PbSbCl (P3m1)

PbSbCl was modelled from SnAsBr (P3m1; itself made from SnS2 by substitution) by replacing Br by Cl, then replacing As by Sb, then replacing Sn by Pb.

Our DFT code relaxed the cell in PBEsol, with our DFT code's soft PAW datasets, plane waves to 420 eV, Gaussian smearing of 0.1 eV. A copy was also relaxed with PBE (VASP).

Computing times, on virtual CPUs of a shared Intel Xeon (Granite Rapids) server
Method | k-points | One run
PBEsol (our DFT code) | 10×10×7 | 61 s on 1 CPU
PBE (VASP) | 10×10×7 | not given
SCAN (GPAW) | 10×10×7 | not given
HSE06 (VASP) | 6×6×4 | not given
One run is the wall time to compute the 3-atom cell from scratch, at fixed geometry with those k-points, plus any analysis of its bands, orbitals and charges, which differs between methods.

A machine-learned potential finds that this structure, once disturbed, distorts and gains at least 280 meV per atom.

Method | Formation energy (eV/atom) | Volume per atom (Å³) | Highest TO phonon at Γ (cm⁻¹)
PBEsol | −0.079 | 31.16 | 144
PBE | −0.100 | 33.69 | n/a

It has no band gap in PBEsol. The machine-learned potential PET-OMAD-S has no result, as its cell changes shape by over a third as it relaxes.

At 0 K, PBEsol finds it unstable against strain.

The crystal is trigonal (P3m1). Its primitive cell in extended XYZ format, in Å:
3
Lattice="4.5385 0 0 -2.2692 3.9304 0 0 0 5.2413" pbc="T T T"
Sb 0 2.62 1.478
Cl 2.269 1.31 3.527
Pb 0 0 0.237